Relaxed structures: CoNi3Cu2Al6

In CoNi3Cu2Al6, one Al atom in 12 (next to 6 Al, 2 Cu and 6 Ni) was replaced by Si, Ga or Pb. All runs used one cell of 24 atoms, in which the atoms and the lattice relaxed.

CoNi3Cu2Al6 (Amm2), relaxed in SOGGA (VASP):
{"group": "Amm2", "cell": {"a": 2.863, "b": 5.814, "c": 17.218}, "sites": [["Al", "4d", 0, 0.2414, 0.7489], ["Al", "4d", 0, 0.2444, 0.5854], ["Al", "4d", 0, 0.2477, 0.9157], ["Co", "2b", 0.5, 0, 0.8334], ["Cu", "2b", 0.5, 0, 0.0014], ["Cu", "2b", 0.5, 0, 0.3311], ["Ni", "2b", 0.5, 0, 0.1677], ["Ni", "2b", 0.5, 0, 0.4993], ["Ni", "2b", 0.5, 0, 0.667]]}

CoNi3Cu2Al6 (Amm2), relaxed in HSE06 (our DFT code):
{"group": "Amm2", "cell": {"a": 2.835, "b": 5.943, "c": 17.207}, "sites": [["Al", "4d", 0, 0.2392, 0.7484], ["Al", "4d", 0, 0.2418, 0.5858], ["Al", "4d", 0, 0.247, 0.9157], ["Co", "2b", 0.5, 0, 0.8334], ["Cu", "2b", 0.5, 0, 0.0018], ["Cu", "2b", 0.5, 0, 0.3304], ["Ni", "2b", 0.5, 0, 0.1679], ["Ni", "2b", 0.5, 0, 0.4987], ["Ni", "2b", 0.5, 0, 0.668]]}

Si substituting for Al (next to 6 Al, 2 Cu and 6 Ni) in CoNi3Cu2Al6 (Amm2), 1 in 12, relaxed in r2SCAN (our DFT code):
24
Lattice="-5.7417 0 0 0 -5.8237 0.0013 2.8708 2.9099 8.5579" pbc="T T T"
Ni -5.698 -2.848 0.04
Ni -2.915 -2.848 0.04
Cu -5.705 -0.038 0.046
Cu -2.907 -0.038 0.046
Al -4.306 -4.335 1.458
Al -1.435 -4.341 1.453
Si -4.306 -1.505 1.485
Al -1.435 -1.482 1.46
Ni -2.9 -2.877 2.828
Ni 0.029 -2.877 2.828
Ni -2.916 -0.052 2.822
Ni 0.045 -0.052 2.822
Al -1.435 -4.326 4.226
Al -4.306 -4.323 4.251
Al -1.435 -1.505 4.257
Al 1.435 -1.511 4.284
Co -2.869 -2.913 5.709
Co -0.001 -2.913 5.709
Cu -2.875 -0.004 5.669
Cu 0.004 -0.004 5.669
Al -1.435 -1.461 7.129
Al -1.435 1.466 7.085
Al 1.435 1.469 7.121
Al 1.435 -1.467 7.158

Si substituting for Al (next to 6 Al, 2 Cu and 6 Ni) in CoNi3Cu2Al6 (Amm2), 1 in 12, relaxed in PBEsol (our DFT code):
24
Lattice="-5.7503 0 0 0 -5.8105 0.0016 2.8752 2.9028 8.5543" pbc="T T T"
Ni -5.704 -2.84 0.038
Ni -2.921 -2.84 0.038
Cu -5.71 -0.04 0.049
Cu -2.915 -0.04 0.049
Al -4.313 -4.327 1.457
Al -1.438 -4.332 1.452
Si -4.313 -1.501 1.485
Al -1.438 -1.477 1.459
Ni -2.905 -2.871 2.822
Ni 0.03 -2.871 2.822
Ni -2.922 -0.051 2.824
Ni 0.046 -0.051 2.824
Al -1.438 -4.315 4.225
Al -4.313 -4.311 4.252
Al -1.438 -1.504 4.256
Al 1.438 -1.51 4.287
Co -2.874 -2.906 5.709
Co -0.001 -2.906 5.709
Cu -2.88 -0.004 5.666
Cu 0.005 -0.004 5.666
Al -1.438 -1.46 7.125
Al -1.438 1.464 7.077
Al 1.438 1.468 7.117
Al 1.438 -1.466 7.156

Si substituting for Al (next to 6 Al, 2 Cu and 6 Ni) in CoNi3Cu2Al6 (Amm2), 1 in 12, relaxed in SOGGA (VASP):
24
Lattice="-5.7439 0 0 0 -5.7989 0.0012 2.8719 2.8975 8.5422" pbc="T T T"
Ni -5.698 -2.837 0.038
Ni -2.918 -2.837 0.038
Cu -5.704 -0.04 0.049
Cu -2.912 -0.04 0.049
Al -1.436 -4.324 1.45
Al -4.308 -4.318 1.454
Si -4.308 -1.496 1.481
Al -1.436 -1.474 1.456
Ni -2.902 -2.864 2.817
Ni 0.031 -2.864 2.817
Ni -2.918 -0.05 2.82
Ni 0.046 -0.05 2.82
Al -4.308 -4.303 4.246
Al -1.436 -4.307 4.219
Al -1.436 -1.5 4.25
Al 1.436 -1.505 4.279
Co -2.87 -2.9 5.7
Co -0.001 -2.9 5.7
Cu -2.877 -0.004 5.658
Cu 0.005 -0.004 5.658
Al -1.436 -1.456 7.114
Al 1.436 -1.463 7.146
Al -1.436 1.461 7.07
Al 1.436 1.464 7.108

Si substituting for Al (next to 6 Al, 2 Cu and 6 Ni) in CoNi3Cu2Al6 (Amm2), 1 in 12, relaxed in HSE06 (our DFT code):
24
Lattice="-5.6309 0 0 0 -5.939 0.0026 2.8154 2.9656 8.6154" pbc="T T T"
Ni -5.596 -2.889 0.03
Ni -2.85 -2.889 0.03
Cu -5.608 -0.039 0.053
Cu -2.838 -0.039 0.053
Al -4.223 -4.405 1.478
Al -1.408 -4.414 1.477
Si -4.223 -1.555 1.51
Al -1.408 -1.53 1.484
Ni -2.854 -0.069 2.835
Ni 0.039 -0.069 2.835
Ni -2.84 -2.932 2.858
Ni 0.024 -2.932 2.858
Al -1.408 -4.398 4.249
Al -4.223 -4.396 4.273
Al -1.408 -1.558 4.29
Al 1.408 -1.561 4.311
Cu -2.816 -0.006 5.69
Cu 0.001 -0.006 5.69
Co -2.815 -2.97 5.763
Co 0 -2.97 5.763
Al -1.408 1.501 7.125
Al 1.408 1.502 7.15
Al -1.408 -1.494 7.178
Al 1.408 -1.495 7.202

Ga substituting for Al (next to 6 Al, 2 Cu and 6 Ni) in CoNi3Cu2Al6 (Amm2), 1 in 12, relaxed in r2SCAN (our DFT code):
24
Lattice="-5.7177 0 0 0 -5.8537 -0.0013 2.8589 2.9288 8.6191" pbc="T T T"
Cu -2.856 0.003 0.019
Cu -0.003 0.003 0.019
Al -4.288 -4.352 1.473
Al -1.429 -4.356 1.474
Ga -4.288 -1.493 1.468
Al -1.429 -1.499 1.474
Ni -2.858 -2.929 2.886
Ni -0.001 -2.929 2.886
Ni -2.856 0.005 2.893
Ni -0.002 0.005 2.893
Al -4.288 -4.34 4.29
Al -1.429 -4.339 4.285
Al -4.288 -1.513 4.295
Al -1.429 -1.513 4.289
Co -2.859 -2.926 5.748
Co 0 -2.926 5.748
Cu -2.859 0 5.706
Cu 0 0 5.706
Al -1.429 -1.473 7.164
Al 1.429 -1.473 7.167
Al -1.429 1.475 7.156
Al 1.429 1.476 7.165
Ni -2.862 -0.003 8.605
Ni 0.003 -0.003 8.605

Ga substituting for Al (next to 6 Al, 2 Cu and 6 Ni) in CoNi3Cu2Al6 (Amm2), 1 in 12, relaxed in PBEsol (our DFT code):
24
Lattice="-5.7275 0 0 0 -5.8353 -0.0015 2.8637 2.9199 8.6145" pbc="T T T"
Cu -2.861 0.003 0.023
Cu -0.003 0.003 0.023
Al -4.296 -4.339 1.471
Al -1.432 -4.343 1.472
Ga -4.296 -1.487 1.467
Al -1.432 -1.493 1.472
Ni -2.863 -2.919 2.879
Ni -0.001 -2.919 2.879
Ni -2.862 0.004 2.892
Ni -0.002 0.004 2.892
Al -4.296 -4.324 4.289
Al -1.432 -4.324 4.284
Al -4.296 -1.51 4.294
Al -1.432 -1.51 4.289
Co -2.864 -2.917 5.747
Co 0 -2.917 5.747
Cu -2.864 0.001 5.702
Cu 0 0.001 5.702
Al -1.432 -1.47 7.159
Al 1.432 -1.47 7.162
Al -1.432 1.472 7.152
Al 1.432 1.473 7.161
Ni -2.867 -0.003 8.599
Ni 0.003 -0.003 8.599

Ga substituting for Al (next to 6 Al, 2 Cu and 6 Ni) in CoNi3Cu2Al6 (Amm2), 1 in 12, relaxed in SOGGA (VASP):
24
Lattice="-5.7225 0 0 0 -5.8228 -0.0014 2.8613 2.9135 8.603" pbc="T T T"
Cu -2.86 0.001 0.024
Cu -0.001 0.001 0.024
Al -4.292 -4.33 1.469
Al -1.431 -4.335 1.47
Ga -4.292 -1.484 1.465
Al -1.431 -1.489 1.47
Ni -2.861 -2.912 2.874
Ni 0 -2.912 2.874
Ni -2.86 0.003 2.886
Ni -0.001 0.003 2.886
Al -4.292 -4.316 4.283
Al -1.431 -4.316 4.278
Al -4.292 -1.505 4.287
Al -1.431 -1.505 4.283
Co -2.861 -2.91 5.738
Co 0 -2.91 5.738
Cu -2.862 0 5.696
Cu 0 0 5.696
Al -1.431 1.469 7.143
Al -1.431 -1.466 7.15
Al 1.431 -1.467 7.154
Al 1.431 1.47 7.151
Ni -2.863 0 8.59
Ni 0.002 0 8.59

Ga substituting for Al (next to 6 Al, 2 Cu and 6 Ni) in CoNi3Cu2Al6 (Amm2), 1 in 12, relaxed in HSE06 (our DFT code):
24
Lattice="-5.661 0 0 0 -5.9665 -0.0014 2.8305 2.9854 8.5976" pbc="T T T"
Cu -2.826 0.007 0.029
Cu -0.005 0.007 0.029
Al -4.246 -4.418 1.476
Al -1.415 -4.424 1.476
Ga -4.246 -1.535 1.467
Al -1.415 -1.544 1.476
Ni -2.828 -2.989 2.896
Ni -0.002 -2.989 2.896
Ni -2.826 0.013 2.893
Ni -0.004 0.013 2.893
Al -4.246 -4.407 4.275
Al -1.415 -4.407 4.269
Al -4.246 -1.558 4.273
Al -1.415 -1.557 4.271
Co -2.83 -2.982 5.738
Co 0 -2.982 5.738
Cu -2.831 0 5.68
Cu 0 0 5.68
Al -1.415 -1.509 7.143
Al 1.415 -1.508 7.146
Al -1.415 1.51 7.141
Al 1.415 1.511 7.148
Ni -2.836 -0.012 8.562
Ni 0.005 -0.012 8.562

Pb substituting for Al (next to 6 Al, 2 Cu and 6 Ni) in CoNi3Cu2Al6 (Amm2), 1 in 12, relaxed in r2SCAN (our DFT code):
24
Lattice="-5.8017 0 0 0 -5.9596 -0.0032 2.9009 2.9847 8.6687" pbc="T T T"
Pb -4.351 -1.478 1.428
Al -4.351 -4.446 1.491
Al -1.45 -4.428 1.514
Al -1.45 -1.534 1.484
Ni -2.867 -3.037 2.969
Ni -0.034 -3.037 2.969
Ni -2.839 0.078 3.006
Ni -0.062 0.078 3.006
Al 1.45 -4.414 4.343
Al -1.45 -1.554 4.324
Al -1.45 -4.395 4.36
Al 1.45 -1.55 4.365
Cu -2.88 0.011 5.734
Cu -0.021 0.011 5.734
Co -2.903 -2.989 5.799
Co 0.002 -2.989 5.799
Al 1.45 -1.475 7.107
Al -1.45 -1.515 7.178
Al -1.45 1.507 7.17
Al 1.45 1.478 7.208
Cu 0.12 -2.865 8.593
Cu 2.781 -2.865 8.593
Ni 0.058 -0.121 8.572
Ni 2.843 -0.121 8.572

Pb substituting for Al (next to 6 Al, 2 Cu and 6 Ni) in CoNi3Cu2Al6 (Amm2), 1 in 12, relaxed in PBEsol (our DFT code):
24
Lattice="-5.8159 0 0 0 -5.9383 -0.0044 2.908 2.9758 8.6572" pbc="T T T"
Pb -4.362 -1.469 1.422
Al -4.362 -4.431 1.487
Al -1.454 -4.413 1.514
Al -1.454 -1.527 1.481
Ni -2.872 -3.025 2.958
Ni -0.035 -3.025 2.958
Ni -2.842 0.077 3.008
Ni -0.066 0.077 3.008
Al 1.454 -4.396 4.336
Al -1.454 -1.55 4.321
Al -1.454 -4.374 4.357
Al 1.454 -1.543 4.354
Cu -2.883 0.012 5.725
Cu -0.025 0.012 5.725
Co -2.911 -2.979 5.791
Co 0.003 -2.979 5.791
Al 1.454 -1.468 7.089
Al -1.454 -1.512 7.171
Al -1.454 1.505 7.164
Al 1.454 1.475 7.196
Cu 0.128 -2.85 8.583
Cu 2.78 -2.85 8.583
Ni 0.063 -0.122 8.558
Ni 2.845 -0.122 8.558

Pb substituting for Al (next to 6 Al, 2 Cu and 6 Ni) in CoNi3Cu2Al6 (Amm2), 1 in 12, relaxed in SOGGA (VASP):
24
Lattice="-5.8112 0 0 0 -5.9201 -0.0037 2.9056 2.9656 8.6426" pbc="T T T"
Pb -4.358 -1.466 1.422
Al -4.358 -4.418 1.483
Al -1.453 -4.401 1.509
Al -1.453 -1.521 1.478
Ni -2.872 -3.013 2.95
Ni -0.034 -3.013 2.95
Ni -2.842 0.072 2.995
Ni -0.064 0.072 2.995
Al -1.453 -4.364 4.348
Al 1.453 -4.385 4.328
Al -1.453 -1.545 4.314
Al 1.453 -1.537 4.347
Cu -2.882 0.011 5.717
Cu -0.024 0.011 5.717
Co -2.908 -2.969 5.78
Co 0.003 -2.969 5.78
Al 1.453 -1.466 7.084
Al -1.453 -1.506 7.161
Al -1.453 1.5 7.155
Al 1.453 1.471 7.182
Cu 0.122 -2.848 8.572
Cu 2.783 -2.848 8.572
Ni 0.06 -0.114 8.551
Ni 2.845 -0.114 8.551

Pb substituting for Al (next to 6 Al, 2 Cu and 6 Ni) in CoNi3Cu2Al6 (Amm2), 1 in 12, relaxed in HSE06 (our DFT code):
24
Lattice="-5.7253 0 0 0 -6.0475 -0.0056 2.8626 3.0321 8.695" pbc="T T T"
Pb -4.294 -1.514 1.445
Al -4.294 -4.494 1.508
Al -1.431 -4.471 1.518
Al -1.431 -1.57 1.496
Ni -2.833 -3.084 2.997
Ni -0.03 -3.084 2.997
Ni -2.815 0.1 3.015
Ni -0.047 0.1 3.015
Al -1.431 -1.582 4.327
Al 1.431 -4.459 4.357
Al -1.431 -4.45 4.363
Al 1.431 -1.594 4.376
Cu -2.853 0.014 5.739
Cu -0.01 0.014 5.739
Co -2.863 -3.039 5.824
Co 0 -3.039 5.824
Al 1.431 -1.507 7.131
Al -1.431 -1.541 7.174
Al -1.431 1.532 7.183
Al 1.431 1.509 7.236
Cu 0.097 -2.903 8.628
Cu 2.766 -2.903 8.628
Ni -2.901 -0.127 8.566
Ni 0.039 -0.127 8.566
